Relaxed structures: Ga2B2P3Sb

One point defect at a time was put into Ga2B2P3Sb: P vacancy (site 2 of 6); B-on-P antisite (site 3 of 6); Ga vacancy (site 1 of 4). The perfect cell has 32 atoms. Its lattice was held, and the atoms relaxed.

Ga2B2P3Sb (P1), relaxed in r2SCAN:
32
Lattice="0 -7.2741 0 8.0966 -1.8185 0.0416 0.4759 1.8185 9.4144" pbc="T T T"
P 1.546 -5.456 0.445
P 1.546 -1.819 0.445
Ga 5.175 -7.274 1.105
Ga 5.175 -3.637 1.105
P 6.532 -5.456 1.388
P 6.532 -1.819 1.388
B 1.981 -5.456 2.445
B 1.981 -1.819 2.445
Sb 3.272 -7.274 2.813
Sb 3.272 -3.637 2.813
Ga 7.247 -5.456 3.595
Ga 7.247 -1.819 3.595
P 0.565 -5.456 3.881
P 0.565 -1.819 3.881
B 4.28 -3.636 4.834
B 4.28 0.001 4.834
P 5.326 -5.454 4.951
P 5.326 -1.817 4.951
B 1.23 -5.456 5.783
B 1.23 -1.819 5.783
Sb 2.528 -3.637 6.295
Sb 2.528 0 6.295
Ga 6.39 -5.455 7.011
Ga 6.39 -1.818 7.011
P 7.856 -7.274 7.171
P 7.856 -3.637 7.171
P 4.548 -5.456 8.503
B 3.459 -3.637 8.454
P 4.548 -1.819 8.503
B 3.459 0 8.454
Ga 0.691 -5.456 9.299
Ga 0.691 -1.819 9.299

Ga2B2P3Sb (P1), relaxed in PBEsol:
32
Lattice="0 -7.2353 0 8.0713 -1.8088 0.0431 0.4764 1.8088 9.3691" pbc="T T T"
P 1.552 -5.427 0.449
P 1.552 -1.81 0.449
Ga 5.157 -7.236 1.102
Ga 5.157 -3.618 1.102
P 6.519 -5.427 1.379
P 6.519 -1.809 1.379
B 1.97 -5.427 2.432
B 1.97 -1.809 2.432
Sb 3.256 -7.235 2.807
Sb 3.256 -3.617 2.807
Ga 7.221 -5.427 3.585
Ga 7.221 -1.809 3.585
P 0.571 -5.427 3.864
P 0.571 -1.809 3.864
B 4.267 -3.617 4.818
B 4.267 0.001 4.818
P 5.295 -5.425 4.925
P 5.295 -1.807 4.925
B 1.232 -5.427 5.75
B 1.232 -1.809 5.75
Sb 2.52 -3.617 6.273
Sb 2.52 0 6.273
Ga 6.369 -5.426 6.977
Ga 6.369 -1.808 6.977
P 7.839 -7.235 7.127
P 7.839 -3.617 7.127
B 3.455 -3.618 8.417
B 3.455 0 8.417
P 4.524 -5.427 8.459
P 4.524 -1.809 8.459
Ga 0.7 -5.427 9.243
Ga 0.7 -1.81 9.243

Ga2B2P3Sb (P1), relaxed in r2SCAN+rVV10:
32
Lattice="0 -7.2542 0 8.0778 -1.8135 0.0411 0.4743 1.8135 9.3904" pbc="T T T"
P 1.543 -5.441 0.444
P 1.543 -1.814 0.444
Ga 5.163 -7.255 1.103
Ga 5.163 -3.627 1.103
P 6.518 -5.441 1.383
P 6.518 -1.814 1.383
B 1.974 -5.441 2.438
B 1.974 -1.814 2.438
Sb 3.264 -7.254 2.806
Sb 3.264 -3.627 2.806
Ga 7.228 -5.441 3.586
Ga 7.228 -1.814 3.586
P 0.563 -5.441 3.87
P 0.563 -1.814 3.87
B 4.271 -3.626 4.823
B 4.271 0.001 4.823
P 5.313 -5.439 4.938
P 5.313 -1.812 4.938
B 1.227 -5.441 5.767
B 1.227 -1.814 5.767
Sb 2.522 -3.627 6.28
Sb 2.522 0 6.28
Ga 6.375 -5.44 6.994
Ga 6.375 -1.813 6.994
P 7.837 -7.254 7.151
P 7.837 -3.627 7.151
B 3.453 -3.627 8.433
B 3.453 0 8.433
P 4.537 -5.441 8.48
P 4.537 -1.814 8.48
Ga 0.69 -5.441 9.272
Ga 0.69 -1.814 9.272

A neutral P vacancy (site 2 of 6) in Ga2B2P3Sb (P1), 32-atom cell, relaxed in r2SCAN (doubtful: the result may have an error that comes from the set-up or the analysis):
31
Lattice="0 -7.2741 0 8.0966 -1.8185 0.0416 0.4759 1.8185 9.4144" pbc="T T T"
P 1.542 -5.435 0.417
P 1.512 -1.83 0.442
Ga 5.155 -7.278 1.094
Ga 5.177 -3.634 1.101
P 6.518 -5.466 1.4
P 6.534 -1.808 1.368
B 1.992 -5.456 2.424
B 1.959 -1.82 2.449
Sb 3.257 -7.282 2.805
Sb 3.284 -3.633 2.825
Ga 7.232 -5.46 3.613
Ga 7.253 -1.814 3.599
P 0.581 -5.45 3.901
P 0.552 -1.824 3.887
B 4.277 -0.011 4.814
B 4.318 -3.634 4.874
P 5.323 -5.493 4.988
P 5.347 -1.786 4.975
B 1.485 -5.455 5.628
B 1.179 -1.819 5.804
Sb 2.517 -3.62 6.315
Sb 2.505 -0.016 6.318
Ga 6.411 -5.808 7.066
Ga 6.417 -1.47 7.059
P 7.78 -3.64 7.161
P 4.521 -5.471 8.496
B 3.464 -3.629 8.46
P 4.533 -1.799 8.504
B 3.438 -0.002 8.485
Ga 0.677 -5.449 9.242
Ga 0.653 -1.819 9.269

A neutral P vacancy (site 2 of 6) in Ga2B2P3Sb (P1), 32-atom cell, relaxed in PBEsol (doubtful: the result may have an error that comes from the set-up or the analysis):
31
Lattice="0 -7.2353 0 8.0713 -1.8088 0.0431 0.4764 1.8088 9.3691" pbc="T T T"
P 1.54 -5.42 0.43
P 1.511 -1.805 0.445
Ga 5.142 -7.255 1.089
Ga 5.172 -3.599 1.101
P 6.568 -1.795 1.32
P 6.506 -5.439 1.393
B 1.965 -5.427 2.421
B 1.935 -1.808 2.43
Sb 3.246 -7.243 2.804
Sb 3.273 -3.612 2.821
Ga 7.196 -5.431 3.606
Ga 7.215 -1.803 3.568
P 0.585 -5.421 3.911
P 0.563 -1.812 3.873
B 4.261 -0.014 4.807
B 4.3 -3.617 4.867
P 5.288 -5.46 4.972
P 5.314 -1.782 4.95
B 1.453 -5.427 5.657
B 1.178 -1.81 5.777
Sb 2.512 -3.596 6.309
Sb 2.503 -0.022 6.309
Ga 6.407 -5.815 7.037
Ga 6.413 -1.426 7.026
P 7.751 -3.62 7.115
P 4.501 -5.44 8.448
B 3.466 -3.603 8.442
P 4.52 -1.789 8.464
B 3.438 -0.007 8.459
Ga 0.67 -5.42 9.023
Ga 0.664 -1.809 9.213

A neutral P vacancy (site 2 of 6) in Ga2B2P3Sb (P1), 32-atom cell, relaxed in r2SCAN+rVV10 (doubtful: the result may have an error that comes from the set-up or the analysis):
31
Lattice="0 -7.2542 0 8.0778 -1.8135 0.0411 0.4743 1.8135 9.3904" pbc="T T T"
P 1.537 -5.426 0.417
P 1.506 -1.82 0.439
Ga 5.143 -7.262 1.093
Ga 5.169 -3.62 1.101
P 6.504 -5.452 1.395
P 6.531 -1.802 1.352
B 1.983 -5.441 2.421
B 1.95 -1.814 2.44
Sb 3.247 -7.262 2.799
Sb 3.276 -3.623 2.819
Ga 7.211 -5.444 3.604
Ga 7.232 -1.809 3.584
P 0.573 -5.435 3.899
P 0.549 -1.818 3.877
B 4.265 -0.011 4.805
B 4.308 -3.625 4.867
P 5.309 -5.478 4.978
P 5.333 -1.781 4.964
B 1.47 -5.44 5.63
B 1.174 -1.814 5.789
Sb 2.51 -3.608 6.306
Sb 2.498 -0.019 6.308
Ga 6.411 -1.458 7.043
Ga 6.406 -5.801 7.05
P 7.758 -3.63 7.142
B 3.462 -3.618 8.442
P 4.513 -5.456 8.471
P 4.527 -1.794 8.482
B 3.433 -0.003 8.465
Ga 0.668 -5.434 9.171
Ga 0.655 -1.814 9.244

A neutral B-on-P antisite (site 3 of 6) in Ga2B2P3Sb (P1), 32-atom cell, relaxed in r2SCAN (doubtful: the result may have an error that comes from the set-up or the analysis):
32
Lattice="0 -7.2741 0 8.0966 -1.8185 0.0416 0.4759 1.8185 9.4144" pbc="T T T"
P 1.534 -5.458 0.495
P 1.533 -1.817 0.458
Ga 5.17 -7.273 1.105
Ga 5.184 -3.636 1.139
P 6.536 -5.462 1.422
P 6.542 -1.805 1.417
B 1.843 -5.47 2.545
B 1.953 -1.819 2.457
Sb 3.256 -7.255 2.821
Sb 3.249 -3.658 2.824
Ga 7.358 -5.691 3.617
Ga 7.359 -1.59 3.613
B 0.751 -5.44 3.906
P 0.557 -1.817 3.878
B 4.299 -3.641 4.826
B 4.277 0.001 4.842
P 5.346 -5.471 4.909
P 5.344 -1.795 4.907
B 1.142 -5.46 5.608
B 1.213 -1.822 5.758
Sb 2.537 -3.657 6.288
Sb 2.522 0.021 6.287
Ga 6.364 -5.465 6.991
Ga 6.365 -1.808 6.993
P 7.877 -7.271 7.121
P 7.857 -3.639 7.157
P 4.532 -5.455 8.503
B 3.441 -3.638 8.49
P 4.54 -1.818 8.514
B 3.447 0 8.473
Ga 0.662 -5.447 9.275
Ga 0.664 -1.829 9.301

A neutral B-on-P antisite (site 3 of 6) in Ga2B2P3Sb (P1), 32-atom cell, relaxed in PBEsol (doubtful: the result may have an error that comes from the set-up or the analysis):
32
Lattice="0 -7.2353 0 8.0713 -1.8088 0.0431 0.4764 1.8088 9.3691" pbc="T T T"
P 1.54 -5.429 0.501
P 1.537 -1.808 0.461
Ga 5.155 -7.234 1.101
Ga 5.166 -3.614 1.136
P 6.525 -5.431 1.422
P 6.533 -1.796 1.417
B 1.94 -1.81 2.443
B 1.833 -5.44 2.525
Sb 3.239 -7.216 2.811
Sb 3.229 -3.64 2.816
Ga 7.346 -5.671 3.613
Ga 7.347 -1.568 3.61
B 0.759 -5.413 3.89
P 0.557 -1.807 3.86
B 4.286 -3.621 4.81
B 4.263 0.001 4.826
P 5.316 -5.441 4.873
P 5.313 -1.786 4.871
B 1.148 -5.43 5.583
B 1.214 -1.812 5.726
Sb 2.527 -3.639 6.267
Sb 2.512 0.022 6.266
Ga 6.339 -5.438 6.954
Ga 6.341 -1.798 6.956
P 7.86 -7.232 7.079
P 7.837 -3.62 7.114
B 3.442 -0.001 8.436
P 4.506 -5.427 8.458
B 3.434 -3.619 8.454
P 4.515 -1.81 8.469
Ga 0.667 -5.418 9.221
Ga 0.667 -1.82 9.246

A neutral B-on-P antisite (site 3 of 6) in Ga2B2P3Sb (P1), 32-atom cell, relaxed in r2SCAN+rVV10 (doubtful: the result may have an error that comes from the set-up or the analysis):
32
Lattice="0 -7.2542 0 8.0778 -1.8135 0.0411 0.4743 1.8135 9.3904" pbc="T T T"
P 1.531 -5.443 0.495
P 1.529 -1.812 0.456
Ga 5.158 -7.253 1.103
Ga 5.172 -3.625 1.137
P 6.523 -5.447 1.418
P 6.53 -1.801 1.413
B 1.945 -1.814 2.449
B 1.838 -5.454 2.537
Sb 3.248 -7.236 2.813
Sb 3.24 -3.648 2.816
Ga 7.339 -5.676 3.609
Ga 7.34 -1.582 3.604
B 0.75 -5.427 3.897
P 0.553 -1.812 3.868
B 4.29 -3.631 4.816
B 4.267 0.001 4.831
P 5.332 -5.456 4.895
P 5.33 -1.791 4.893
B 1.142 -5.445 5.595
B 1.21 -1.817 5.743
Sb 2.53 -3.647 6.274
Sb 2.515 0.021 6.273
Ga 6.348 -5.451 6.974
Ga 6.35 -1.804 6.977
P 7.857 -7.251 7.102
P 7.836 -3.629 7.138
P 4.521 -5.441 8.48
B 3.434 -3.628 8.469
P 4.529 -1.814 8.49
B 3.441 0 8.451
Ga 0.661 -5.432 9.248
Ga 0.662 -1.824 9.274

A neutral Ga vacancy (site 1 of 4) in Ga2B2P3Sb (P1), 32-atom cell, relaxed in r2SCAN:
31
Lattice="0 -7.2741 0 8.0966 -1.8185 0.0416 0.4759 1.8185 9.4144" pbc="T T T"
P 1.517 -5.514 0.482
P 1.504 -1.742 0.491
Ga 5.265 -7.386 1.113
Ga 5.266 -3.521 1.095
P 6.795 -1.814 1.173
P 6.484 -5.452 1.382
B 1.979 -5.459 2.412
B 1.964 -1.825 2.434
Sb 3.297 -7.286 2.798
Sb 3.302 -3.627 2.781
Ga 7.193 -1.818 3.455
Ga 7.223 -5.462 3.572
P 0.576 -5.468 3.858
P 0.565 -1.811 3.879
B 4.278 -3.636 4.842
B 4.274 -0.006 4.848
P 5.314 -1.822 4.928
P 5.307 -5.455 4.954
B 1.12 -5.46 5.777
B 1.167 -1.818 5.781
Sb 2.525 -3.653 6.321
Sb 2.518 0.011 6.327
Ga 6.384 -5.51 7.031
Ga 6.384 -1.764 7.016
P 7.841 -3.637 7.186
P 7.878 -7.275 7.251
P 4.536 -5.463 8.538
B 3.444 -3.656 8.535
P 4.534 -1.809 8.523
B 3.433 0.02 8.531
Ga 0.686 -1.811 9.342

A neutral Ga vacancy (site 1 of 4) in Ga2B2P3Sb (P1), 32-atom cell, relaxed in PBEsol:
31
Lattice="0 -7.2353 0 8.0713 -1.8088 0.0431 0.4764 1.8088 9.3691" pbc="T T T"
P 1.492 -5.526 0.483
P 1.478 -1.69 0.489
Ga 5.265 -7.377 1.104
Ga 5.268 -3.471 1.084
P 6.866 -1.801 1.098
P 6.457 -5.423 1.372
B 1.974 -5.434 2.402
B 1.95 -1.811 2.422
Sb 3.29 -7.251 2.788
Sb 3.289 -3.603 2.761
Ga 7.163 -1.807 3.415
Ga 7.199 -5.434 3.56
P 0.584 -5.443 3.85
P 0.569 -1.797 3.862
B 4.263 -3.617 4.821
B 4.263 -0.007 4.833
P 5.277 -5.427 4.93
P 5.288 -1.811 4.895
B 1.123 -5.433 5.763
B 1.165 -1.807 5.753
Sb 2.516 -3.632 6.297
Sb 2.509 0.009 6.303
Ga 6.361 -5.487 7.005
Ga 6.355 -1.749 6.988
P 7.82 -3.617 7.154
P 7.873 -7.238 7.258
P 4.506 -5.436 8.497
B 3.426 -3.641 8.501
P 4.493 -1.798 8.488
B 3.413 0.021 8.495
Ga 0.699 -1.801 9.302

A neutral Ga vacancy (site 1 of 4) in Ga2B2P3Sb (P1), 32-atom cell, relaxed in r2SCAN+rVV10:
31
Lattice="0 -7.2542 0 8.0778 -1.8135 0.0411 0.4743 1.8135 9.3904" pbc="T T T"
P 1.507 -5.51 0.478
P 1.493 -1.728 0.488
Ga 5.256 -7.373 1.109
Ga 5.257 -3.506 1.091
P 6.798 -1.81 1.154
P 6.467 -5.438 1.377
B 1.972 -5.445 2.405
B 1.955 -1.817 2.427
Sb 3.292 -7.266 2.791
Sb 3.293 -3.616 2.77
Ga 7.173 -1.813 3.441
Ga 7.205 -5.447 3.563
P 0.573 -5.453 3.851
P 0.561 -1.805 3.869
B 4.269 -3.626 4.831
B 4.266 -0.006 4.838
P 5.295 -5.441 4.941
P 5.302 -1.817 4.913
B 1.119 -5.445 5.767
B 1.164 -1.813 5.766
Sb 2.519 -3.642 6.306
Sb 2.512 0.011 6.311
Ga 6.369 -5.497 7.016
Ga 6.368 -1.757 7.001
P 7.865 -7.255 7.247
P 7.82 -3.627 7.168
P 4.524 -5.448 8.515
B 3.435 -3.646 8.513
P 4.519 -1.804 8.501
B 3.422 0.021 8.508
Ga 0.683 -1.807 9.317
